Relaxed structures: Na2MnP2O7

In Na2MnP2O7, one Na atom in 8 (5-fold site) was replaced by Mg, Ag or Cd. All runs used one cell of 48 atoms, in which the atoms and the lattice relaxed.

Na2MnP2O7 (P-1), spin-polarized, relaxed in HSE06:
{"group": "P-1", "cell": {"a": 5.356, "b": 6.629, "c": 9.458, "alpha": 109.98, "beta": 95.61, "gamma": 106.06}, "sites": [["Mn", "2i", 0.091, 0.1021, 0.366], ["Na", "2i", 0.1402, 0.2864, 0.0257], ["Na", "2i", 0.3497, 0.6595, 0.7337], ["O", "2i", 0.0686, 0.8025, 0.4209], ["O", "2i", 0.0979, 0.4079, 0.3346], ["O", "2i", 0.2582, 0.9824, 0.1674], ["O", "2i", 0.2794, 0.0467, 0.8138], ["O", "2i", 0.3363, 0.6504, 0.9735], ["O", "2i", 0.3592, 0.6703, 0.2377], ["O", "2i", 0.4889, 0.7399, 0.518], ["P", "2i", 0.2532, 0.6598, 0.389], ["P", "2i", 0.4252, 0.8255, 0.1364]]}

Na2MnP2O7 (P-1), spin-polarized, relaxed in PBEsol:
{"group": "P-1", "cell": {"a": 5.325, "b": 6.56, "c": 9.427, "alpha": 109.78, "beta": 95.67, "gamma": 105.99}, "sites": [["Mn", "2i", 0.0881, 0.0996, 0.3639], ["Na", "2i", 0.1356, 0.2829, 0.0307], ["Na", "2i", 0.3502, 0.6472, 0.7293], ["O", "2i", 0.0637, 0.8045, 0.4203], ["O", "2i", 0.0975, 0.4058, 0.3363], ["O", "2i", 0.2581, 0.9881, 0.1666], ["O", "2i", 0.2731, 0.043, 0.8163], ["O", "2i", 0.3341, 0.6487, 0.971], ["O", "2i", 0.3634, 0.67, 0.2378], ["O", "2i", 0.4924, 0.7447, 0.5216], ["P", "2i", 0.2543, 0.6621, 0.3907], ["P", "2i", 0.4273, 0.8281, 0.1345]]}

Na2MnP2O7 (P-1), spin-polarized, relaxed in r2SCAN:
{"group": "P-1", "cell": {"a": 5.319, "b": 6.562, "c": 9.399, "alpha": 109.95, "beta": 95.51, "gamma": 106.27}, "sites": [["Mn", "2i", 0.0862, 0.0975, 0.3621], ["Na", "2i", 0.1334, 0.2818, 0.0353], ["Na", "2i", 0.3495, 0.6465, 0.729], ["O", "2i", 0.0615, 0.8002, 0.4186], ["O", "2i", 0.1006, 0.4057, 0.3327], ["O", "2i", 0.2604, 0.9869, 0.1638], ["O", "2i", 0.2744, 0.0445, 0.8214], ["O", "2i", 0.33, 0.6445, 0.9695], ["O", "2i", 0.3677, 0.6757, 0.239], ["O", "2i", 0.489, 0.7458, 0.5216], ["P", "2i", 0.2544, 0.6621, 0.3891], ["P", "2i", 0.4267, 0.8266, 0.1318]]}

Mg substituting for Na (5-fold site) in Na2MnP2O7 (P-1), 1 in 8, spin-polarized, relaxed in HSE06:
48
Lattice="3.4783 6.4165 -0.0166 2.6445 -2.7317 -8.6845 -7.0132 6.3388 -0.0206" pbc="T T T"
O 3.12 1.31 -8.668
O -1.486 5.805 -8.467
Na 2.799 -1.108 -8.379
Na 0.797 4.639 -8.293
P -1.914 2.305 -7.631
P 3.325 2.045 -7.367
O -3.119 3.202 -7.38
O 4.629 2.803 -7.235
O -0.626 2.817 -7.025
O 2.13 2.92 -7.029
O 1.234 7.276 -7.036
Na 3.338 4.999 -6.433
O -3.548 7.233 -6.255
Na -1.747 5.092 -6.244
O 0.633 5.177 -6.046
O 2.087 -1.137 -5.92
P 0.833 6.62 -5.594
Mn -0.938 9.421 -5.637
Mn 0.838 3.168 -5.305
P 2.51 0.138 -5.207
O -0.478 7.314 -5.212
O 1.335 1.055 -4.886
O 2.02 6.81 -4.707
O -2.597 3.524 -4.632
O 2.676 3.919 -4.305
O -3.604 6.219 -4.042
O -2.123 9.095 -3.843
O -0.446 2.951 -3.413
P -3.186 10.066 -3.378
P -1.926 3.362 -3.301
Mn -1.456 6.875 -3.268
Mn 0.008 0.697 -3.211
O -2.559 11.396 -2.925
O 0.812 8.54 -2.607
O -2.187 4.523 -2.34
Na 0.654 4.708 -2.216
Mg -4.082 5.435 -2.244
O -3.848 9.524 -2.001
O 1.49 1.282 -1.691
O 2.179 6.674 -1.604
O -3.092 7.127 -1.583
O -0.336 6.829 -1.352
P 0.978 7.588 -1.317
P -4.181 8.134 -1.226
O -4.417 4.725 -0.424
Na -3.693 11.189 -0.333
O 1.206 8.416 -0.076
Na -1.933 4.284 -0.048

Mg substituting for Na (5-fold site) in Na2MnP2O7 (P-1), 1 in 8, spin-polarized, relaxed in PBEsol:
48
Lattice="3.4161 6.3538 0.0012 2.6358 -2.7503 -8.6524 -7.0384 6.3588 -0.028" pbc="T T T"
O 3.085 1.254 -8.641
O -1.559 5.793 -8.381
Na 2.714 -1.187 -8.32
Na 0.781 4.65 -8.22
P -1.928 2.251 -7.615
P 3.318 2.047 -7.363
O -3.116 3.184 -7.363
O 4.639 2.808 -7.264
O -0.606 2.721 -7.024
O 2.119 2.942 -7.03
O 1.115 7.151 -6.982
Na 3.315 4.96 -6.343
Na -1.859 5.071 -6.227
O -3.534 7.305 -6.199
O 2.162 -1.155 -5.946
O 0.506 5.071 -5.917
Mn -1.028 9.307 -5.609
P 0.739 6.534 -5.516
Mn 0.791 3.054 -5.313
P 2.524 0.128 -5.198
O -0.588 7.195 -5.086
O 1.299 1.008 -4.9
O -2.625 3.519 -4.663
O 1.925 6.734 -4.611
O 2.611 3.866 -4.3
O -3.622 6.246 -4.012
O -2.199 9.037 -3.8
O -0.456 2.973 -3.412
P -3.273 10.038 -3.368
P -1.953 3.367 -3.318
Mn 0.018 0.736 -3.206
Mn -1.645 7.014 -3.189
O -2.634 11.371 -2.912
O 0.691 8.504 -2.596
O -2.174 4.575 -2.387
Na 0.685 4.646 -2.216
Mg -4.117 5.424 -2.242
O -3.958 9.516 -1.976
O -5.604 7.577 -1.662
O 2.11 6.622 -1.601
O -3.145 7.118 -1.533
O -0.423 6.717 -1.423
P 0.882 7.515 -1.317
P -4.261 8.12 -1.173
O -4.449 4.647 -0.447
Na -3.7 11.202 -0.378
Na -1.925 4.293 -0.081
O 1.052 8.34 -0.051

Mg substituting for Na (5-fold site) in Na2MnP2O7 (P-1), 1 in 8, spin-polarized, relaxed in r2SCAN:
48
Lattice="3.4531 6.3433 -0.0188 2.631 -2.7007 -8.6486 -6.9977 6.2855 -0.0326" pbc="T T T"
O 3.107 1.27 -8.657
O -1.489 5.792 -8.418
Na 2.748 -1.131 -8.337
Na 0.825 4.667 -8.258
P -1.919 2.282 -7.613
P 3.314 2.036 -7.37
O -3.112 3.198 -7.36
O 4.616 2.806 -7.25
O -0.618 2.781 -7.019
O 2.111 2.908 -7.036
O 1.195 7.182 -7.01
Na 3.307 4.97 -6.401
Na -1.783 5.069 -6.227
O -3.522 7.196 -6.238
O 0.594 5.1 -6.012
O 2.095 -1.131 -5.912
P 0.793 6.542 -5.557
Mn -0.969 9.322 -5.63
Mn 0.799 3.118 -5.304
P 2.51 0.145 -5.19
O -0.529 7.23 -5.191
O 1.32 1.05 -4.874
O 1.979 6.747 -4.667
O -2.581 3.484 -4.641
O 2.644 3.881 -4.321
O -3.595 6.175 -4.029
O -2.144 8.984 -3.84
O -0.443 2.908 -3.378
P -3.209 9.966 -3.395
P -1.928 3.332 -3.295
Mn 0.01 0.696 -3.188
Mn -1.471 6.794 -3.244
O -2.578 11.296 -2.936
O 0.76 8.444 -2.605
O -2.187 4.506 -2.348
Na 0.689 4.64 -2.23
Mg -4.096 5.412 -2.235
O -3.901 9.441 -2.02
O -5.496 7.477 -1.683
O 2.174 6.61 -1.576
O -3.055 7.072 -1.555
O -0.344 6.702 -1.351
P 0.947 7.5 -1.303
P -4.171 8.055 -1.205
O -4.431 4.652 -0.443
Na -3.663 11.086 -0.367
Na -1.91 4.3 -0.067
O 1.14 8.345 -0.063

Ag substituting for Na (5-fold site) in Na2MnP2O7 (P-1), 1 in 8, spin-polarized, relaxed in HSE06:
48
Lattice="3.5238 6.4005 -0.0219 2.7439 -2.7518 -8.6818 -7.2064 6.3754 0.006" pbc="T T T"
Na 2.938 -1.005 -8.458
Na 1.107 5.393 -8.476
O 3.792 5.767 -8.468
O -1.577 5.801 -8.444
P -1.992 2.008 -7.487
P 3.377 2.029 -7.505
O -3.197 2.9 -7.214
O 2.164 2.914 -7.236
O -0.68 2.657 -7.112
O 4.676 2.66 -7.058
O 3.205 0.663 -6.643
O 1.407 7.076 -6.597
Na -1.842 4.843 -6.373
Na 3.517 4.841 -6.381
O -4.993 5.012 -5.78
O 0.377 5.037 -5.8
Mn 0.862 2.959 -5.522
Mn -0.973 9.347 -5.503
P 2.536 0.045 -5.319
P 0.696 6.439 -5.305
O 1.267 0.843 -5.021
O -0.582 7.234 -5.029
O -2.64 3.534 -4.485
O 2.697 3.543 -4.509
O -3.639 6.465 -4.219
O 1.688 6.469 -4.18
O -0.356 2.78 -3.685
O -2.231 9.164 -3.682
P -1.627 3.577 -3.379
P -3.497 9.974 -3.398
Mn 0.039 0.684 -3.173
Mn -1.807 7.06 -3.179
O 4.034 5.02 -2.972
O -1.29 4.985 -2.917
Ag -4.376 5.066 -2.338
Na 0.922 5.177 -2.326
O -2.279 2.952 -2.051
O -4.171 9.404 -2.056
O -5.643 7.426 -1.609
O -0.25 7.373 -1.645
O 2.262 7.101 -1.462
O -3.105 7.179 -1.463
P -4.331 8.042 -1.181
P 1.054 7.994 -1.2
O 0.635 4.27 -0.241
Na -2.022 4.653 -0.245
O -1.263 10.583 -0.226
Na -3.896 11.042 -0.212

Ag substituting for Na (5-fold site) in Na2MnP2O7 (P-1), 1 in 8, spin-polarized, relaxed in PBEsol:
48
Lattice="3.5134 6.3428 -0.0113 2.7235 -2.7345 -8.6385 -7.1566 6.3022 0.0152" pbc="T T T"
Na 1.101 5.299 -8.38
O 3.768 5.679 -8.389
Na 2.892 -1.046 -8.35
O -1.563 5.749 -8.348
P -1.967 2.007 -7.479
P 3.372 2.02 -7.467
O -3.184 2.903 -7.201
O 2.144 2.902 -7.189
O -0.642 2.655 -7.102
O 4.683 2.675 -7.052
O 3.255 0.661 -6.554
O 1.423 7.002 -6.572
Na -1.85 4.848 -6.286
Na 3.47 4.845 -6.295
O -4.958 4.926 -5.752
O 0.391 4.962 -5.756
Mn 0.848 2.913 -5.506
Mn -0.961 9.237 -5.479
P 2.519 0.032 -5.26
P 0.701 6.38 -5.262
O 1.233 0.837 -4.994
O -0.603 7.165 -5.004
O -2.624 3.459 -4.505
O 2.668 3.498 -4.5
O -3.627 6.353 -4.109
O 1.696 6.426 -4.126
O -0.322 2.731 -3.659
O -2.19 9.028 -3.656
P -1.624 3.516 -3.373
P -3.458 9.862 -3.381
Mn 0.049 0.683 -3.134
Mn -1.784 6.978 -3.128
O 4.044 4.997 -2.986
O -1.287 4.936 -2.905
Na 0.946 5.032 -2.352
Ag -4.333 5.009 -2.313
O -2.287 2.891 -2.041
O -4.148 9.334 -2.016
O -0.261 7.23 -1.61
O -5.625 7.334 -1.564
O 2.275 6.971 -1.428
O -3.059 7.097 -1.42
P 1.05 7.866 -1.166
P -4.303 7.956 -1.132
Na -1.973 4.662 -0.312
O -1.234 10.487 -0.258
O 0.617 4.203 -0.243
Na -3.84 11.002 -0.248

Ag substituting for Na (5-fold site) in Na2MnP2O7 (P-1), 1 in 8, spin-polarized, relaxed in r2SCAN:
48
Lattice="3.4867 6.3139 -0.0221 2.7225 -2.7181 -8.622 -7.1661 6.3087 -0.0026" pbc="T T T"
O 3.771 5.723 -8.378
O -1.556 5.772 -8.361
Na 2.858 -1.067 -8.302
Na 1.031 5.275 -8.334
P -1.973 2.022 -7.485
P 3.36 2.019 -7.494
O -0.647 2.677 -7.161
O -3.17 2.928 -7.203
O 2.153 2.915 -7.218
O 4.672 2.66 -7.092
O 3.226 0.682 -6.566
O 1.431 7.039 -6.53
Na 3.447 4.846 -6.306
Na -1.868 4.875 -6.294
O -4.958 4.953 -5.762
O 0.39 4.976 -5.797
Mn 0.831 2.909 -5.532
Mn -0.999 9.22 -5.51
P 2.515 0.053 -5.272
P 0.683 6.377 -5.272
O 1.224 0.83 -4.998
O -0.626 7.141 -5.022
O -2.613 3.479 -4.5
O 2.681 3.483 -4.524
O -3.645 6.401 -4.15
O 1.643 6.404 -4.117
O -0.329 2.749 -3.65
O -2.214 9.054 -3.648
P -1.625 3.525 -3.367
P -3.506 9.84 -3.388
Mn 0.048 0.688 -3.11
Mn -1.796 6.989 -3.125
O -1.299 4.934 -2.89
O 3.96 4.95 -2.916
Ag -4.329 4.942 -2.362
Na 0.939 5.028 -2.348
O -2.306 2.89 -2.059
O -4.226 9.246 -2.082
O -0.3 7.243 -1.561
O -5.651 7.278 -1.512
O 2.218 6.963 -1.421
O -3.104 7.055 -1.424
P 1.017 7.87 -1.153
P -4.332 7.92 -1.136
Na -1.957 4.685 -0.352
O 0.594 4.174 -0.272
O -1.31 10.422 -0.262
Na -3.832 10.984 -0.323

Cd substituting for Na (5-fold site) in Na2MnP2O7 (P-1), 1 in 8, spin-polarized, relaxed in HSE06:
48
Lattice="3.5213 6.3868 -0.0239 2.8188 -2.7855 -8.808 -7.2356 6.3807 0.0823" pbc="T T T"
O 1.247 7.69 -8.77
Na 3.121 -1.148 -8.58
Na 1.255 5.297 -8.578
O 3.856 5.705 -8.616
O -1.662 5.76 -8.597
P 3.409 1.969 -7.586
P -2.016 2.064 -7.458
O -0.67 2.748 -7.339
O 2.199 2.865 -7.332
O -3.187 3.004 -7.181
O 4.704 2.574 -7.094
O 3.183 0.581 -6.772
Na 3.577 4.777 -6.511
Na -1.76 4.92 -6.422
O 1.596 7.318 -6.346
O 0.529 5.114 -6.013
O -5.028 4.987 -5.704
Mn 0.89 2.974 -5.633
Mn -0.963 9.329 -5.464
P 2.544 0.032 -5.394
P 0.752 6.45 -5.306
O 1.276 0.845 -5.118
O -0.577 7.174 -5.065
O 2.722 3.555 -4.626
O -2.63 3.483 -4.48
O -3.644 6.519 -4.242
O 1.642 6.357 -4.099
O -0.314 2.737 -3.808
O -2.273 9.117 -3.674
P -1.564 3.549 -3.428
P -3.529 9.945 -3.417
Mn 0.022 0.658 -3.258
Mn -1.803 7.009 -3.184
O -1.184 4.962 -3.035
O 4.078 4.978 -3.049
Na 0.937 5.156 -2.27
Cd -4.494 5.023 -2.155
O -4.273 9.398 -2.096
O -2.096 2.93 -2.046
O -5.552 7.269 -1.683
O -0.17 7.369 -1.724
O 2.336 7.058 -1.431
O -3.025 7.301 -1.425
P -4.333 8.041 -1.201
P 1.124 7.966 -1.225
O 0.626 4.28 -0.207
Na -2.032 4.547 -0.16
Na -3.999 10.933 -0.018

Cd substituting for Na (5-fold site) in Na2MnP2O7 (P-1), 1 in 8, spin-polarized, relaxed in PBEsol:
48
Lattice="3.4956 6.3174 -0.0146 2.7922 -2.7647 -8.7794 -7.1912 6.316 0.0798" pbc="T T T"
O 3.823 5.616 -8.556
Na 3.06 -1.18 -8.5
Na 1.202 5.202 -8.504
O -1.666 5.708 -8.53
P 3.39 1.947 -7.569
P -1.985 2.079 -7.452
O -0.633 2.778 -7.33
O 2.169 2.844 -7.3
O -3.179 3.014 -7.184
O 4.701 2.566 -7.102
O 3.201 0.555 -6.723
Na 3.497 4.771 -6.444
Na -1.778 4.944 -6.346
O 1.623 7.278 -6.297
O 0.556 5.05 -6.01
O -5.017 4.899 -5.683
Mn 0.86 2.931 -5.633
Mn -0.978 9.209 -5.464
P 2.509 0.017 -5.354
P 0.75 6.392 -5.28
O 1.225 0.836 -5.115
O -0.612 7.093 -5.064
O 2.677 3.5 -4.618
O -2.641 3.421 -4.498
O -3.649 6.435 -4.171
O 1.624 6.303 -4.048
O -0.298 2.687 -3.805
O -2.252 8.979 -3.663
P -1.57 3.494 -3.437
P -3.506 9.835 -3.417
Mn 0.02 0.652 -3.228
O -1.184 4.921 -3.053
O 4.081 4.95 -3.076
Mn -1.801 6.924 -3.147
Na 0.949 5.011 -2.292
Cd -4.424 4.973 -2.183
O -4.258 9.337 -2.064
O -2.098 2.889 -2.035
O -5.562 7.192 -1.661
O -0.21 7.242 -1.694
O 2.32 6.919 -1.41
O -3.014 7.203 -1.407
P 1.098 7.836 -1.197
P -4.327 7.957 -1.17
O 0.597 4.206 -0.22
Na -2.008 4.506 -0.183
Na -3.945 10.876 -0.065
O -1.525 10.368 0.026

Cd substituting for Na (5-fold site) in Na2MnP2O7 (P-1), 1 in 8, spin-polarized, relaxed in r2SCAN:
48
Lattice="3.4889 6.3092 -0.0239 2.8064 -2.759 -8.7498 -7.2019 6.3213 0.0819" pbc="T T T"
O 1.221 7.578 -8.713
Na 1.197 5.19 -8.47
O 3.851 5.63 -8.523
O -1.643 5.731 -8.498
Na 3.075 -1.193 -8.442
P 3.399 1.94 -7.567
P -1.991 2.088 -7.436
O -0.637 2.772 -7.351
O 2.189 2.84 -7.31
O -3.158 3.043 -7.174
O 4.702 2.561 -7.111
O 3.212 0.573 -6.698
Na 3.502 4.76 -6.437
Na -1.771 4.963 -6.329
O 1.611 7.323 -6.259
O 0.58 5.075 -6.025
O -5.012 4.92 -5.672
Mn 0.853 2.929 -5.645
Mn -0.984 9.207 -5.465
P 2.516 0.025 -5.346
P 0.752 6.401 -5.28
O 1.234 0.829 -5.108
O -0.615 7.074 -5.064
O 2.687 3.496 -4.616
O -2.622 3.425 -4.47
O -3.669 6.449 -4.157
O 1.606 6.304 -4.045
O -0.287 2.718 -3.786
O -2.27 9.003 -3.651
P -1.564 3.496 -3.408
P -3.531 9.832 -3.404
Mn 0.026 0.665 -3.209
Mn -1.792 6.944 -3.135
O -1.205 4.913 -2.999
O 4.048 4.929 -3.04
Na 0.949 5.005 -2.294
Cd -4.449 4.962 -2.164
O -4.288 9.306 -2.077
O -2.079 2.851 -2.034
O -0.208 7.243 -1.659
O -5.568 7.184 -1.612
O 2.301 6.894 -1.384
O -3.036 7.204 -1.399
P 1.102 7.826 -1.178
P -4.336 7.957 -1.153
O 0.59 4.18 -0.234
Na -1.986 4.523 -0.236
Na -3.966 10.898 -0.107
